Relaxed structures: YAg4In

In YAg4In, every In atom was replaced by Al or Ga. Each began in the structure of YAg4In, and the atoms and the lattice relaxed within its symmetry.

YAg4In (F-43m), relaxed in r2SCAN (our DFT code):
{"group": "F-43m", "cell": {"a": 7.829}, "sites": [["Ag", "16e", 0.125, 0.125, 0.625], ["In", "4c", 0.25, 0.25, 0.25], ["Y", "4a", 0, 0, 0]]}

YAg4In (F-43m), relaxed in PBEsol (our DFT code):
{"group": "F-43m", "cell": {"a": 7.749}, "sites": [["Ag", "16e", 0.125, 0.125, 0.625], ["In", "4c", 0.25, 0.25, 0.25], ["Y", "4a", 0, 0, 0]]}

YAg4In (F-43m), relaxed in optB88-vdW (VASP):
{"group": "F-43m", "cell": {"a": 7.871}, "sites": [["Ag", "16e", 0.1251, 0.1251, 0.6251], ["In", "4c", 0.25, 0.25, 0.25], ["Y", "4a", 0, 0, 0]]}

YAg4In (F-43m), relaxed in SCAN+rVV10 (VASP):
{"group": "F-43m", "cell": {"a": 7.77}, "sites": [["Ag", "16e", 0.1251, 0.1251, 0.6251], ["In", "4c", 0.25, 0.25, 0.25], ["Y", "4a", 0, 0, 0]]}

YAg4Al (F-43m), relaxed in PBEsol (our DFT code):
{"group": "F-43m", "cell": {"a": 7.678}, "sites": [["Ag", "16e", 0.1248, 0.1248, 0.6248], ["Al", "4c", 0.25, 0.25, 0.25], ["Y", "4a", 0, 0, 0]]}

YAg4Al (F-43m), relaxed in optB88-vdW (VASP):
{"group": "F-43m", "cell": {"a": 7.793}, "sites": [["Ag", "16e", 0.1249, 0.1249, 0.6249], ["Al", "4c", 0.25, 0.25, 0.25], ["Y", "4a", 0, 0, 0]]}

YAg4Al (F-43m), relaxed in SCAN+rVV10 (VASP):
{"group": "F-43m", "cell": {"a": 7.68}, "sites": [["Ag", "16e", 0.1247, 0.1247, 0.6247], ["Al", "4c", 0.25, 0.25, 0.25], ["Y", "4a", 0, 0, 0]]}

YAg4Ga (F-43m), relaxed in PBEsol (our DFT code):
{"group": "F-43m", "cell": {"a": 7.679}, "sites": [["Ag", "16e", 0.1249, 0.1249, 0.6249], ["Ga", "4c", 0.25, 0.25, 0.25], ["Y", "4a", 0, 0, 0]]}

YAg4Ga (F-43m), relaxed in optB88-vdW (VASP):
{"group": "F-43m", "cell": {"a": 7.803}, "sites": [["Ag", "16e", 0.1249, 0.1249, 0.6249], ["Ga", "4c", 0.25, 0.25, 0.25], ["Y", "4a", 0, 0, 0]]}

YAg4Ga (F-43m), relaxed in SCAN+rVV10 (VASP):
{"group": "F-43m", "cell": {"a": 7.684}, "sites": [["Ag", "16e", 0.1249, 0.1249, 0.6249], ["Ga", "4c", 0.25, 0.25, 0.25], ["Y", "4a", 0, 0, 0]]}

YAg4Al (F-43m), held on the lattice of YAg4In, relaxed in r2SCAN (our DFT code):
{"group": "F-43m", "cell": {"a": 7.829}, "sites": [["Ag", "16e", 0.1249, 0.1249, 0.6249], ["Al", "4c", 0.25, 0.25, 0.25], ["Y", "4a", 0, 0, 0]]}

YAg4Al (F-43m), held on the lattice of YAg4In, relaxed in PBEsol (our DFT code):
{"group": "F-43m", "cell": {"a": 7.749}, "sites": [["Ag", "16e", 0.1248, 0.1248, 0.6248], ["Al", "4c", 0.25, 0.25, 0.25], ["Y", "4a", 0, 0, 0]]}

YAg4Al (F-43m), held on the lattice of YAg4In, relaxed in optB88-vdW (VASP):
{"group": "F-43m", "cell": {"a": 7.871}, "sites": [["Ag", "16e", 0.1249, 0.1249, 0.6249], ["Al", "4c", 0.25, 0.25, 0.25], ["Y", "4a", 0, 0, 0]]}

YAg4Al (F-43m), held on the lattice of YAg4In, relaxed in SCAN+rVV10 (VASP):
{"group": "F-43m", "cell": {"a": 7.766}, "sites": [["Ag", "16e", 0.1247, 0.1247, 0.6247], ["Al", "4c", 0.25, 0.25, 0.25], ["Y", "4a", 0, 0, 0]]}
